TaSbNbAsO10 (Amm2)

This crystal was derived from Ta2NbVO10 (Amm2; itself made from Ta2O5 by substitution) by replacing V by As, then replacing 50% of the Ta by Sb in an ordered pattern.

Method
We optimised the atoms and lattice with plane-wave PBE in our DFT code, keeping the symmetry. We then ran the hybrid PBE0 (VASP) and r2SCAN (VASP) on the result. For comparison we relaxed it with the machine-learned potential MACE-MPA-0.

Computing times, on virtual CPUs of a shared Intel Xeon (Granite Rapids) server
Method | k-points | One run
PBE (our DFT code) | 4×5×5 | 1.8 min on 1 CPU
r2SCAN (VASP) | 4×5×5 | not given
PBE0 (VASP) | 2×3×3 | not given
MACE-MPA-0 | n/a | under 1 s on 1 CPU
One run is the wall time to compute the 14-atom cell from scratch, at fixed geometry with those k-points, plus any analysis of its bands, orbitals and charges, which differs between methods.

Structure
The crystal is orthorhombic, Amm2 (No. 38), with a = 6.972 Å, b = 6.994 Å, c = 9.273 Å. Its sites are O 2a (0, 0, 0.980), 4c (0.287, 0, 0.183), 4d (0, 0.224, 0.297), 2b (1/2, 0, 0.512), 4c (0.207, 0, 0.690), 4e (1/2, 0.281, 0.334); As 2a (0, 0, 0.793); Nb 2a (0, 0, 0.189); Sb 2b (1/2, 0, 0.715); Ta 2b (1/2, 0, 0.303). Ta has 5 O at 1.85 to 1.99 Å; Nb has 5 O at 1.86 to 2.00 Å; Sb has 5 O at 1.88 to 2.06 Å.

Stability
At 0 K, PBE finds it unstable against strain.

Properties
Property | Method and value
Band gap (eV) | PBE gives 2.45, PBE0 gives 4.85, r2SCAN gives 2.96
Formation energy (eV/atom) | PBE gives −1.859, MACE-MPA-0 gives −2.015
Volume per atom (Å³) | PBE gives 16.15, MACE-MPA-0 gives 16.46
Harmonic-mean electron mass (m_e) | PBE gives 1.068, r2SCAN gives 1.116

In PBE the gap is indirect; the valence edge is mainly O p.